Relaxed structures: LiTi2O4

The amount of Cl in LiTi2O4 was varied, by putting it in place of one O atom in cells of 28 and 14 atoms. In each cell the atoms and the lattice relaxed.

LiTi2O4 (Fd-3m), relaxed in r2SCAN:
{"group": "Fd-3m", "origin": 2, "cell": {"a": 8.383}, "sites": [["Li", "8b", 0.125, 0.125, 0.625], ["O", "32e", 0.0125, 0.0125, 0.2375], ["Ti", "16c", 0, 0, 0]]}

Cl substituting for O in LiTi2O4 (Fd-3m), 6.25% Cl, relaxed in r2SCAN:
28
Lattice="4.2689 -4.2689 0 4.2121 4.2121 -0.0567 -0.0567 -0.0567 8.5047" pbc="T T T"
Li 4.192 4.192 0.011
O 5.18 -0.966 0.898
O 3.303 0.911 0.898
Ti 3.195 -1.073 0.98
Ti 5.315 1.046 1.019
O 3.12 -3.052 1.219
O 1.217 -1.149 1.219
Li 1.687 1.687 1.692
O 3.185 -1.084 3.043
O 5.439 1.17 3.019
Cl 3.004 3.004 3.018
Ti 3.199 -3.011 3.244
Ti 1.258 -1.069 3.244
O 0.9 0.9 3.328
Li 4.319 0.05 4.259
O 7.489 0.855 5.141
O 5.123 3.22 5.141
Ti 1.034 1.034 5.32
O 5.415 -1.232 5.448
O 3.037 1.146 5.448
Ti 3.148 3.148 5.503
Li 6.282 2.013 6.324
O 1.119 1.119 7.349
Ti 5.229 -1.147 7.42
Ti 3.122 0.96 7.42
O 3.013 3.013 7.38
O 3.235 -1.034 7.502
O 5.136 0.867 7.531

Cl substituting for O in LiTi2O4 (Fd-3m), 6.25% Cl, relaxed in PBEsol:
28
Lattice="4.2539 -4.2539 0 4.1908 4.1908 -0.0567 -0.0567 -0.0567 8.453" pbc="T T T"
Li 4.17 4.17 -0.001
O 5.167 -0.961 0.902
O 3.293 0.913 0.902
Ti 3.187 -1.067 0.988
Ti 5.294 1.04 1.016
O 3.114 -3.044 1.202
O 1.21 -1.14 1.202
Li 1.666 1.666 1.653
O 3.163 -1.091 3.05
O 5.422 1.168 3.016
Cl 2.987 2.987 2.997
Ti 3.201 -3.012 3.212
Ti 1.242 -1.053 3.212
O 0.903 0.903 3.295
Li 4.303 0.049 4.248
O 7.456 0.841 5.113
O 5.095 3.202 5.113
Ti 1.023 1.023 5.292
O 5.388 -1.231 5.411
O 3.023 1.134 5.411
Ti 3.128 3.128 5.465
Li 6.253 2 6.281
O 1.11 1.11 7.313
O 2.995 2.995 7.338
Ti 5.204 -1.144 7.377
Ti 3.11 0.95 7.377
O 3.221 -1.033 7.459
O 5.116 0.862 7.48

Cl substituting for O in LiTi2O4 (Fd-3m), 12.5% Cl, relaxed in r2SCAN:
14
Lattice="-0.0827 4.252 4.252 4.2528 -0.0825 4.2518 4.2528 4.2518 -0.0825" pbc="T T T"
Li 0.063 0.064 0.064
Li 1.704 1.703 1.703
Cl 3.022 3.02 3.02
Ti 5.484 3.176 3.176
Ti 3.177 5.483 3.176
O 5.152 5.152 3.271
O 5.152 3.271 5.152
O 3.272 5.152 5.152
Ti 5.296 5.295 5.295
O 7.334 5.433 5.433
O 5.434 7.333 5.433
Ti 3.177 3.176 5.483
O 5.434 5.433 7.333
O 7.363 7.362 7.362

Cl substituting for O in LiTi2O4 (Fd-3m), 12.5% Cl, relaxed in PBEsol:
14
Lattice="-0.0774 4.2291 4.2291 4.2295 -0.0773 4.229 4.2295 4.229 -0.0773" pbc="T T T"
Li 0.06 0.061 0.061
Li 1.684 1.684 1.684
Cl 3.01 3.009 3.009
Ti 5.448 3.162 3.162
Ti 3.162 5.448 3.162
O 5.137 5.136 3.26
O 5.137 3.26 5.136
O 3.26 5.136 5.136
Ti 5.271 5.271 5.271
Ti 3.162 3.162 5.448
O 7.304 5.402 5.402
O 5.403 7.303 5.402
O 5.403 5.402 7.303
O 7.326 7.326 7.326
